Relaxed structures: HfTi4C5

In HfTi4C5, one Ti atom in 12 was replaced by Sc or Ta. All runs used one cell of 30 atoms, in which the atoms and the lattice relaxed.

HfTi4C5 (I4/m), relaxed in PBEsol (our DFT code):
{"group": "I4/m", "cell": {"a": 6.895, "c": 4.373}, "sites": [["C", "2a", 0, 0, 0], ["C", "8h", 0.1017, 0.3064, 0.5], ["Hf", "2b", 0, 0, 0.5], ["Ti", "8h", 0.0999, 0.3016, 0]]}

HfTi4C5 (I4/m), relaxed in r2SCAN+SOC (our DFT code):
{"group": "I4/m", "cell": {"a": 6.948, "c": 4.406}, "sites": [["C", "2a", 0, 0, 0], ["C", "8h", 0.1014, 0.3062, 0.5], ["Hf", "2b", 0, 0, 0.5], ["Ti", "8h", 0.0995, 0.3018, 0]]}

HfTi4C5 (I4/m), relaxed in r2SCAN-L (VASP):
{"group": "I4/m", "cell": {"a": 6.956, "c": 4.412}, "sites": [["C", "2a", 0, 0, 0], ["C", "8h", 0.1015, 0.3063, 0.5], ["Hf", "2b", 0, 0, 0.5], ["Ti", "8h", 0.0995, 0.3018, 0]]}

HfTi4C5 (I4/m), relaxed in HSE06 (our DFT code):
{"group": "I4/m", "cell": {"a": 6.92, "c": 4.392}, "sites": [["C", "2a", 0, 0, 0], ["C", "8h", 0.1017, 0.3072, 0.5], ["Hf", "2b", 0, 0, 0.5], ["Ti", "8h", 0.0995, 0.3018, 0]]}

Sc substituting for Ti in HfTi4C5 (I4/m), 1 in 12, relaxed in r2SCAN (our DFT code):
30
Lattice="-6.9849 0.0023 0 0.0023 -6.9831 0 -3.4936 3.4927 6.6364" pbc="T T T"
Ti -0.693 -2.109 0.001
Sc -4.193 -5.592 2.212
C -6.328 -4.826 2.212
Ti -1.383 -4.182 2.212
C -3.473 -3.431 2.212
Ti -5.606 -2.794 2.212
C -7.691 -2.136 2.212
Ti -2.792 -1.382 2.212
C -4.863 -0.765 2.212
Hf -6.977 -0.005 2.212
C -2.088 0.695 2.212
C -8.339 -4.198 4.426
Hf -3.491 -3.487 4.427
C -5.629 -2.784 4.427
Ti -7.678 -2.107 4.423
C -2.785 -1.35 4.427
Ti -4.877 -0.698 4.432
C -6.981 0.004 4.426
Ti -9.089 0.696 4.427
Ti -6.296 2.111 4.431
C -4.202 1.354 4.489
C -10.473 -3.486 6.635
Ti -5.596 -2.797 6.634
C -7.693 -2.136 6.572
Ti -9.788 -1.379 6.629
C -4.848 -0.708 6.634
Hf -6.985 0.006 6.633
C -9.123 0.708 6.634
C -6.279 2.143 6.634
Ti -8.37 2.795 6.628

Sc substituting for Ti in HfTi4C5 (I4/m), 1 in 12, relaxed in PBEsol (our DFT code):
30
Lattice="-6.9286 0.002 0 0.002 -6.9274 0 -3.4653 3.4647 6.5812" pbc="T T T"
Ti -0.691 -2.091 0.005
Sc -4.161 -5.548 2.194
C -6.274 -4.787 2.194
Ti -1.376 -4.151 2.194
C -3.447 -3.407 2.194
Ti -5.56 -2.772 2.194
C -7.631 -2.12 2.194
Ti -2.765 -1.37 2.194
C -4.82 -0.758 2.194
Hf -6.919 -0.005 2.194
C -2.074 0.692 2.194
C -8.271 -4.167 4.389
Hf -3.463 -3.459 4.39
C -5.586 -2.76 4.39
Ti -7.62 -2.089 4.382
C -2.761 -1.339 4.389
Ti -4.838 -0.696 4.395
C -6.926 0.003 4.388
Ti -9.014 0.693 4.391
C -4.17 1.341 4.448
Ti -6.243 2.093 4.395
C -7.633 -2.121 6.52
C -10.389 -3.459 6.58
Ti -5.549 -2.771 6.578
Ti -9.706 -1.37 6.574
C -4.808 -0.704 6.58
Hf -6.928 0.005 6.578
C -9.051 0.704 6.579
C -6.226 2.126 6.579
Ti -8.303 2.769 6.573

Sc substituting for Ti in HfTi4C5 (I4/m), 1 in 12, relaxed in r2SCAN+SOC (our DFT code):
30
Lattice="-6.9835 0.0022 0 0.0022 -6.9816 0 -3.4928 3.4919 6.6339" pbc="T T T"
Ti -0.693 -2.109 0.001
Sc -4.192 -5.591 2.211
C -6.327 -4.826 2.211
Ti -1.383 -4.181 2.211
C -3.472 -3.431 2.211
Ti -5.605 -2.794 2.211
C -7.689 -2.134 2.211
Ti -2.791 -1.382 2.211
C -4.863 -0.765 2.211
Hf -6.976 -0.005 2.211
C -2.086 0.694 2.211
C -8.339 -4.198 4.425
Hf -3.49 -3.486 4.426
C -5.627 -2.784 4.425
Ti -7.677 -2.107 4.421
C -2.785 -1.351 4.425
Ti -4.876 -0.698 4.431
C -6.98 0.004 4.424
Ti -9.087 0.696 4.425
Ti -6.295 2.111 4.43
C -4.201 1.355 4.487
C -10.47 -3.486 6.633
Ti -5.595 -2.796 6.631
C -7.691 -2.135 6.569
Ti -9.786 -1.379 6.627
C -4.848 -0.708 6.632
Hf -6.983 0.005 6.631
C -9.12 0.708 6.631
C -6.278 2.141 6.632
Ti -8.369 2.794 6.626

Sc substituting for Ti in HfTi4C5 (I4/m), 1 in 12, relaxed in r2SCAN-L (VASP):
30
Lattice="-6.9897 0.0024 0 0.0024 -6.9879 0 -3.4961 3.4951 6.6425" pbc="T T T"
Ti -0.694 -2.11 0.001
Sc -4.196 -5.596 2.214
C -6.332 -4.829 2.214
Ti -1.385 -4.184 2.214
C -3.476 -3.434 2.214
Ti -5.61 -2.796 2.214
C -7.697 -2.137 2.214
Ti -2.794 -1.382 2.214
C -4.865 -0.765 2.214
Hf -6.982 -0.005 2.214
C -2.09 0.696 2.214
C -8.345 -4.202 4.43
Hf -3.493 -3.49 4.431
C -5.634 -2.786 4.431
Ti -7.683 -2.108 4.427
C -2.787 -1.351 4.43
Ti -4.88 -0.698 4.436
C -6.986 0.004 4.43
Ti -9.095 0.697 4.431
Ti -6.3 2.112 4.435
C -4.205 1.355 4.492
C -10.48 -3.489 6.641
Ti -5.599 -2.798 6.64
C -7.699 -2.138 6.579
Ti -9.794 -1.381 6.636
C -4.851 -0.709 6.641
Hf -6.989 0.006 6.64
C -9.13 0.709 6.64
C -6.283 2.145 6.64
Ti -8.377 2.797 6.634

Sc substituting for Ti in HfTi4C5 (I4/m), 1 in 12, relaxed in HSE06 (our DFT code):
30
Lattice="-6.9574 0.0026 0 0.0026 -6.9551 0 -3.48 3.4789 6.614" pbc="T T T"
Ti -0.691 -2.101 0
Sc -4.178 -5.569 2.205
C -6.303 -4.799 2.205
Ti -1.377 -4.166 2.205
C -3.458 -3.413 2.205
Ti -5.584 -2.782 2.205
C -7.662 -2.133 2.205
Ti -2.78 -1.377 2.205
C -4.838 -0.766 2.205
Hf -6.949 -0.005 2.205
C -2.083 0.694 2.205
C -8.301 -4.184 4.412
Hf -3.477 -3.473 4.412
C -5.613 -2.771 4.413
Ti -7.648 -2.098 4.409
C -2.772 -1.338 4.412
Ti -4.858 -0.695 4.418
C -6.953 0.005 4.411
Ti -9.053 0.694 4.411
Ti -6.271 2.103 4.417
C -4.188 1.342 4.477
C -7.665 -2.134 6.546
C -10.43 -3.471 6.613
Ti -5.573 -2.785 6.612
Ti -9.748 -1.373 6.607
C -4.823 -0.707 6.612
Hf -6.957 0.005 6.612
C -9.093 0.708 6.611
C -6.252 2.141 6.611
Ti -8.338 2.784 6.606

Ta substituting for Ti in HfTi4C5 (I4/m), 1 in 12, relaxed in r2SCAN (our DFT code):
30
Lattice="-6.9666 -0.0004 0 -0.0004 -6.9628 0 -3.4831 3.4812 6.623" pbc="T T T"
C -0.003 -0.001 0
Ta -4.178 -5.584 2.208
C -6.27 -4.831 2.208
Ti -1.368 -4.169 2.208
C -3.483 -3.476 2.208
Ti -5.592 -2.778 2.208
C -7.674 -2.135 2.208
Ti -2.785 -1.395 2.208
C -4.838 -0.716 2.208
Hf -6.979 -0.007 2.208
C -2.123 0.7 2.208
C -8.315 -4.187 4.418
Hf -3.479 -3.474 4.423
C -5.617 -2.773 4.417
Ti -7.659 -2.101 4.419
C -2.776 -1.35 4.417
Ti -4.869 -0.699 4.425
C -6.97 -0.002 4.416
Ti -9.061 0.688 4.425
C -4.189 1.352 4.418
Ti -6.281 2.107 4.425
Ti -5.577 -2.793 6.613
C -7.673 -2.13 6.62
Ti -9.765 -1.375 6.614
C -4.831 -0.705 6.621
Hf -6.963 0.008 6.615
C -9.1 0.708 6.621
Ti -4.175 1.381 6.619
C -6.259 2.132 6.621
Ti -8.352 2.782 6.614

Ta substituting for Ti in HfTi4C5 (I4/m), 1 in 12, relaxed in PBEsol (our DFT code):
30
Lattice="-6.9146 -0.0004 0 -0.0004 -6.9105 0 -3.4571 3.455 6.572" pbc="T T T"
C -0.002 -0.001 0
Ta -4.15 -5.54 2.191
C -6.226 -4.793 2.191
Ti -1.362 -4.142 2.191
C -3.455 -3.446 2.191
Ti -5.549 -2.757 2.191
C -7.618 -2.12 2.191
Ti -2.761 -1.383 2.191
C -4.801 -0.717 2.191
Hf -6.924 -0.008 2.191
C -2.104 0.696 2.191
C -8.253 -4.157 4.383
Hf -3.454 -3.448 4.389
C -5.576 -2.751 4.383
Ti -7.605 -2.084 4.384
C -2.753 -1.338 4.383
Ti -4.833 -0.696 4.39
C -6.916 -0.002 4.381
Ti -8.992 0.687 4.39
C -4.16 1.34 4.39
Ti -6.231 2.089 4.39
Ti -5.535 -2.768 6.564
C -7.617 -2.115 6.563
Ti -9.688 -1.367 6.564
C -4.795 -0.702 6.571
Hf -6.911 0.007 6.565
C -9.033 0.704 6.571
Ti -4.147 1.372 6.57
C -6.21 2.117 6.571
Ti -8.29 2.759 6.564

Ta substituting for Ti in HfTi4C5 (I4/m), 1 in 12, relaxed in r2SCAN+SOC (our DFT code):
30
Lattice="-6.9649 -0.0004 0 -0.0004 -6.9612 0 -3.4822 3.4804 6.6207" pbc="T T T"
C -0.003 -0.001 0
Ta -4.177 -5.582 2.207
C -6.268 -4.831 2.207
Ti -1.367 -4.169 2.207
C -3.482 -3.476 2.207
Ti -5.591 -2.778 2.207
C -7.672 -2.134 2.207
Ti -2.784 -1.394 2.207
C -4.838 -0.715 2.207
Hf -6.977 -0.007 2.207
C -2.123 0.7 2.207
C -8.314 -4.186 4.416
Hf -3.479 -3.473 4.421
C -5.614 -2.772 4.416
Ti -7.657 -2.1 4.418
C -2.775 -1.35 4.416
Ti -4.868 -0.699 4.423
C -6.968 -0.002 4.414
Ti -9.058 0.688 4.423
C -4.188 1.352 4.417
Ti -6.28 2.106 4.423
Ti -5.576 -2.792 6.611
C -7.671 -2.129 6.618
Ti -9.762 -1.375 6.611
C -4.831 -0.705 6.619
Hf -6.961 0.007 6.613
C -9.097 0.708 6.619
Ti -4.174 1.381 6.617
C -6.257 2.13 6.619
Ti -8.35 2.782 6.611

Ta substituting for Ti in HfTi4C5 (I4/m), 1 in 12, relaxed in r2SCAN-L (VASP):
30
Lattice="-6.9732 -0.0002 0 -0.0002 -6.9693 0 -3.4865 3.4845 6.6301" pbc="T T T"
C -0.003 -0.001 0
Ta -4.182 -5.588 2.21
C -6.277 -4.835 2.21
Ti -1.368 -4.173 2.21
C -3.485 -3.478 2.21
Ti -5.598 -2.779 2.21
C -7.681 -2.137 2.21
Ti -2.787 -1.396 2.21
C -4.843 -0.718 2.21
Hf -6.986 -0.007 2.21
C -2.124 0.701 2.21
C -8.323 -4.191 4.422
Hf -3.483 -3.477 4.428
C -5.622 -2.775 4.422
Ti -7.666 -2.102 4.424
C -2.778 -1.351 4.422
Ti -4.874 -0.7 4.43
C -6.976 -0.002 4.42
Ti -9.068 0.689 4.43
C -4.193 1.353 4.425
Ti -6.287 2.108 4.43
Ti -5.582 -2.796 6.62
C -7.68 -2.132 6.625
Ti -9.774 -1.377 6.62
C -4.836 -0.706 6.628
Hf -6.969 0.008 6.623
C -9.109 0.709 6.628
Ti -4.179 1.383 6.626
C -6.264 2.134 6.628
Ti -8.36 2.784 6.62

Ta substituting for Ti in HfTi4C5 (I4/m), 1 in 12, relaxed in HSE06 (our DFT code):
30
Lattice="-6.9385 -0.0001 0 -0.0001 -6.9336 0 -3.4692 3.4667 6.5987" pbc="T T T"
C -0.002 -0.001 -0.001
Ta -4.162 -5.559 2.2
C -6.247 -4.804 2.2
Ti -1.363 -4.153 2.2
C -3.468 -3.458 2.2
Ti -5.57 -2.767 2.2
C -7.645 -2.132 2.2
Ti -2.772 -1.388 2.2
C -4.814 -0.719 2.2
Hf -6.949 -0.008 2.2
C -2.116 0.698 2.2
C -8.275 -4.171 4.401
Hf -3.465 -3.459 4.407
C -5.6 -2.759 4.401
Ti -7.628 -2.091 4.403
C -2.762 -1.337 4.401
Ti -4.849 -0.696 4.409
C -6.941 -0.001 4.4
Ti -9.023 0.686 4.409
C -4.175 1.34 4.406
Ti -6.256 2.098 4.409
Ti -5.554 -2.78 6.589
C -7.644 -2.126 6.591
Ti -9.725 -1.369 6.589
C -4.806 -0.704 6.596
Hf -6.935 0.008 6.591
C -9.069 0.708 6.597
Ti -4.159 1.376 6.595
C -6.231 2.129 6.597
Ti -8.319 2.77 6.589
